Relaxed structures: SnGe7Se7Te

One point defect at a time was put into SnGe7Se7Te: Ge vacancy (site 1 of 5); Se vacancy (site 1 of 5); Se vacancy (site 4 of 5). The perfect cell has 32 atoms. Its lattice was held, and the atoms relaxed.

SnGe7Se7Te (Pmm2), relaxed in LDA (CP2K):
{"group": "Pmm2", "cell": {"a": 3.93, "b": 11.278, "c": 8.177}, "sites": [["Ge", "1c", 0.5, 0, 0.2333], ["Ge", "1c", 0.5, 0, 0.7305], ["Ge", "1d", 0.5, 0.5, 0.2564], ["Ge", "2g", 0, 0.2416, 0.9804], ["Ge", "2g", 0, 0.247, 0.4784], ["Se", "1a", 0, 0, 0.0201], ["Se", "1a", 0, 0, 0.5171], ["Se", "1b", 0, 0.5, 0.4977], ["Se", "2h", 0.5, 0.2426, 0.7689], ["Se", "2h", 0.5, 0.2484, 0.268], ["Sn", "1d", 0.5, 0.5, 0.7328], ["Te", "1b", 0, 0.5, 0.0207]]}

A neutral Ge vacancy (site 1 of 5) in SnGe7Se7Te (Pmm2), 32-atom cell, relaxed in r2SCAN (our DFT code) (doubtful: the cells may differ in a second way, such as a distortion that only some of them made, so their differences needn't come from the stated change):
31
Lattice="7.8725 0 0 -3.9363 0 -8.6913 0 11.5351 0" pbc="T T T"
Se 3.936 0.324 -8.583
Se 0 0.384 -8.59
Te 0 6.162 -8.527
Te 3.936 6.382 -8.531
Ge -1.995 0.117 -6.877
Ge 1.995 0.117 -6.877
Ge -2.037 5.993 -6.62
Ge 2.037 5.993 -6.62
Se -1.955 2.597 -6.198
Se 1.955 2.597 -6.198
Se -1.932 8.449 -6.133
Se 1.932 8.449 -6.133
Ge 0 2.456 -4.491
Ge 3.936 2.5 -4.496
Ge 0 8.34 -4.471
Ge 3.936 8.412 -4.323
Se 0 5.657 -4.245
Se 3.936 5.717 -4.221
Se 0 11.362 -4.173
Se 3.936 11.432 -4.223
Ge 1.977 11.335 -2.467
Ge 5.895 11.335 -2.467
Sn 1.94 5.717 -2.307
Sn 5.933 5.717 -2.307
Se 2.018 8.818 -2.057
Se 5.854 8.818 -2.057
Se 1.966 2.926 -1.909
Se 5.907 2.926 -1.909
Ge 3.936 8.926 -0.469
Ge 3.936 2.951 -0.259
Ge 0 2.906 -0.159

A neutral Ge vacancy (site 1 of 5) in SnGe7Se7Te (Pmm2), 32-atom cell, relaxed in PBEsol (our DFT code):
31
Lattice="7.9281 0 0 -3.9641 0 -8.214 0 11.3515 0" pbc="T T T"
Te 0 5.592 -8.061
Te 3.964 5.721 -8.065
Se 0 11.295 -8.083
Se 3.964 11.338 -8.096
Ge -2.036 0.052 -6.334
Ge 2.036 0.052 -6.334
Se -1.988 2.721 -6.051
Se 1.988 2.721 -6.051
Ge -1.996 5.976 -6.08
Ge 1.996 5.976 -6.08
Se -1.927 8.516 -5.994
Se 1.927 8.516 -5.994
Ge 0 2.731 -4.319
Ge 3.964 2.767 -4.289
Ge 0 8.574 -4.274
Se 0 5.565 -4.144
Se 3.964 5.61 -4.134
Ge 3.964 8.596 -3.96
Se 0 11.29 -3.982
Se 3.964 11.317 -3.956
Ge 1.963 0.005 -2.195
Ge 5.965 0.005 -2.195
Sn 1.966 5.807 -2.142
Sn 5.962 5.807 -2.142
Se 2.066 8.563 -1.97
Se 5.862 8.563 -1.97
Se 1.987 2.708 -1.94
Se 5.941 2.708 -1.94
Ge 3.964 2.672 -0.204
Ge 3.964 8.59 -0.175
Ge 0 2.665 -0.12

A neutral Ge vacancy (site 1 of 5) in SnGe7Se7Te (Pmm2), 32-atom cell, relaxed in LDA (CP2K):
31
Lattice="7.8599 0 0 -3.9299 0 -8.1768 0 11.2778 0" pbc="T T T"
Te 0 5.567 -8.032
Te 3.93 5.698 -8.041
Se 0 11.229 -8.037
Se 3.93 11.265 -8.044
Ge -2.019 0.057 -6.306
Ge 2.019 0.057 -6.306
Ge -1.979 5.929 -6.057
Ge 1.979 5.929 -6.057
Se -1.972 2.713 -6.018
Se 1.972 2.713 -6.018
Se -1.913 8.456 -5.958
Se 1.913 8.456 -5.958
Ge 0 2.732 -4.305
Ge 3.93 2.774 -4.274
Ge 0 8.522 -4.267
Se 0 5.519 -4.115
Se 3.93 5.564 -4.113
Se 0 11.211 -3.955
Ge 3.93 8.542 -3.931
Se 3.93 11.233 -3.928
Ge 1.945 0.003 -2.193
Ge 5.915 0.003 -2.193
Sn 1.951 5.761 -2.142
Sn 5.909 5.761 -2.142
Se 2.044 8.494 -1.957
Se 5.816 8.494 -1.957
Se 1.968 2.679 -1.929
Se 5.892 2.679 -1.929
Ge 3.93 2.657 -0.212
Ge 3.93 8.537 -0.182
Ge 0 2.662 -0.124

A neutral Se vacancy (site 1 of 5) in SnGe7Se7Te (Pmm2), 32-atom cell, relaxed in r2SCAN (our DFT code) (doubtful: the cell's symmetry or starting geometry may have kept it from a lower structure):
{"group": "Amm2", "cell": {"a": 11.535, "b": 7.873, "c": 17.383}, "sites": [["Ge", "4c", 0.241, 0, 0.0125], ["Ge", "4c", 0.2435, 0, 0.5136], ["Ge", "4c", 0.2472, 0, 0.764], ["Ge", "4c", 0.2487, 0, 0.2635], ["Ge", "4d", 0, 0.2399, 0.3872], ["Ge", "4d", 0, 0.2402, 0.6398], ["Ge", "4e", 0.5, 0.247, 0.8757], ["Se", "2a", 0, 0, 0.2334], ["Se", "2a", 0, 0, 0.7475], ["Se", "2a", 0, 0, 0.9799], ["Se", "2b", 0.5, 0, 0.2491], ["Se", "2b", 0.5, 0, 0.7484], ["Se", "8f", 0.2444, 0.25, 0.1108], ["Se", "8f", 0.2475, 0.2496, 0.8609], ["Sn", "4e", 0.5, 0.2486, 0.1376], ["Te", "2b", 0.5, 0, 0.4894], ["Te", "2b", 0.5, 0, 0.9873]]}

A neutral Se vacancy (site 1 of 5) in SnGe7Se7Te (Pmm2), 32-atom cell, relaxed in PBEsol (our DFT code) (doubtful: the cell's symmetry or starting geometry may have kept it from a lower structure):
{"group": "Amm2", "cell": {"a": 11.352, "b": 7.928, "c": 16.428}, "sites": [["Ge", "4c", 0.2369, 0, 0.5101], ["Ge", "4c", 0.2411, 0, 0.0096], ["Ge", "4c", 0.2459, 0, 0.2603], ["Ge", "4c", 0.2487, 0, 0.7609], ["Ge", "4d", 0, 0.2385, 0.6317], ["Ge", "4d", 0, 0.25, 0.8804], ["Ge", "4e", 0.5, 0.2484, 0.8703], ["Se", "2a", 0, 0, 0.2364], ["Se", "2a", 0, 0, 0.7538], ["Se", "2a", 0, 0, 0.9892], ["Se", "2b", 0.5, 0, 0.2539], ["Se", "2b", 0.5, 0, 0.752], ["Se", "8f", 0.2428, 0.2498, 0.1161], ["Se", "8f", 0.2484, 0.2491, 0.8663], ["Sn", "4e", 0.5, 0.2477, 0.1332], ["Te", "2b", 0.5, 0, 0.4914], ["Te", "2b", 0.5, 0, 0.9901]]}

A neutral Se vacancy (site 1 of 5) in SnGe7Se7Te (Pmm2), 32-atom cell, relaxed in LDA (CP2K) (doubtful: the cell's symmetry or starting geometry may have kept it from a lower structure):
{"group": "Amm2", "cell": {"a": 11.278, "b": 7.86, "c": 16.354}, "sites": [["Ge", "4c", 0.2358, 0, 0.51], ["Ge", "4c", 0.2406, 0, 0.0101], ["Ge", "4c", 0.2462, 0, 0.2604], ["Ge", "4c", 0.248, 0, 0.7608], ["Ge", "4d", 0, 0.239, 0.6329], ["Ge", "4d", 0, 0.2462, 0.3823], ["Ge", "4e", 0.5, 0.2485, 0.8709], ["Se", "2a", 0, 0, 0.2367], ["Se", "2a", 0, 0, 0.7527], ["Se", "2a", 0, 0, 0.9883], ["Se", "2b", 0.5, 0, 0.2528], ["Se", "2b", 0.5, 0, 0.7509], ["Se", "8f", 0.2428, 0.2498, 0.6156], ["Se", "8f", 0.2481, 0.2493, 0.8656], ["Sn", "4e", 0.5, 0.2481, 0.1337], ["Te", "2b", 0.5, 0, 0.4911], ["Te", "2b", 0.5, 0, 0.9898]]}

A neutral Se vacancy (site 4 of 5) in SnGe7Se7Te (Pmm2), 32-atom cell, relaxed in r2SCAN (our DFT code) (doubtful: the cells may differ in a second way, such as a distortion that only some of them made, so their differences needn't come from the stated change):
31
Lattice="7.8725 0 0 -3.9363 0 -8.6913 0 11.5351 0" pbc="T T T"
Te -0.082 5.619 -8.456
Te 4.018 5.619 -8.456
Se 0.01 11.302 -8.46
Se 3.926 11.302 -8.46
Ge -1.968 11.134 -6.906
Ge 1.968 11.342 -6.706
Ge 1.968 5.653 -6.64
Ge -1.968 8.547 -6.481
Se 1.968 2.393 -6.396
Se 1.968 8.249 -6.362
Se -1.968 2.117 -6.349
Ge -0.049 8.42 -4.752
Ge 3.985 8.42 -4.752
Ge -0.02 2.563 -4.695
Ge 3.956 2.563 -4.695
Se -0.081 5.964 -4.272
Se 4.017 5.964 -4.272
Se 0.032 0.113 -3.997
Se 3.904 0.113 -3.997
Sn 1.968 5.967 -2.445
Ge 1.968 0.195 -2.272
Ge 5.904 0.191 -2.327
Sn 5.904 5.994 -2.125
Se 5.904 2.836 -1.959
Se 1.968 2.842 -1.942
Se 1.968 8.735 -1.926
Se 5.904 8.739 -1.859
Ge -0.007 2.855 -0.235
Ge 3.943 2.855 -0.235
Ge 0.102 8.643 -0.131
Ge 3.834 8.643 -0.131

A neutral Se vacancy (site 4 of 5) in SnGe7Se7Te (Pmm2), 32-atom cell, relaxed in PBEsol (our DFT code):
31
Lattice="7.9281 0 0 -3.9641 0 -8.214 0 11.3515 0" pbc="T T T"
Se 0.042 11.327 -8.098
Se 3.922 11.327 -8.098
Te -3.829 5.656 -7.949
Te -0.135 5.656 -7.949
Ge -1.982 11.13 -6.545
Ge -1.982 8.5 -6.193
Ge 1.982 11.185 -6.218
Ge 1.982 5.559 -6.079
Se -1.982 2.273 -6.03
Se 1.982 2.787 -5.982
Se 1.982 8.492 -6.002
Ge -0.097 8.326 -4.358
Ge 4.061 8.326 -4.358
Ge -0.013 2.571 -4.25
Ge 3.977 2.571 -4.25
Se -0.05 5.732 -4.182
Se 4.014 5.732 -4.182
Se 0.059 11.332 -3.952
Se 3.905 11.332 -3.952
Sn 1.982 5.65 -2.267
Ge 5.946 11.211 -2.243
Ge 1.982 11.285 -2.165
Se 5.946 8.582 -2.004
Se 1.982 2.724 -1.898
Se 5.946 2.743 -1.879
Sn 5.946 5.633 -1.947
Se 1.982 8.549 -1.921
Ge -0.003 2.677 -0.136
Ge 3.968 2.677 -0.136
Ge 0.1 8.477 -0.089
Ge 3.864 8.477 -0.089

A neutral Se vacancy (site 4 of 5) in SnGe7Se7Te (Pmm2), 32-atom cell, relaxed in LDA (CP2K):
31
Lattice="7.8599 0 0 -3.9299 0 -8.1768 0 11.2778 0" pbc="T T T"
Se 0.037 11.252 -8.051
Se 3.893 11.252 -8.051
Te -3.801 5.62 -7.921
Te -0.129 5.62 -7.921
Ge -1.965 11.065 -6.502
Ge 1.965 11.105 -6.203
Ge 1.965 5.506 -6.055
Ge -1.965 8.465 -6.144
Se -1.965 2.276 -5.996
Se 1.965 8.434 -5.98
Se 1.965 2.761 -5.946
Ge -0.091 8.27 -4.348
Ge 4.021 8.27 -4.348
Ge -0.014 2.553 -4.233
Ge 3.944 2.553 -4.233
Se -0.051 5.695 -4.151
Se 3.981 5.695 -4.151
Se 0.056 11.256 -3.926
Se 3.874 11.256 -3.926
Sn 1.965 5.612 -2.277
Ge 5.895 11.13 -2.236
Ge 1.965 11.209 -2.162
Se 5.895 8.528 -1.988
Se 1.965 2.711 -1.885
Se 5.895 2.733 -1.864
Sn 5.895 5.585 -1.929
Se 1.965 8.5 -1.913
Ge 0 2.657 -0.141
Ge 3.93 2.657 -0.141
Ge 0.097 8.43 -0.105
Ge 3.833 8.43 -0.105
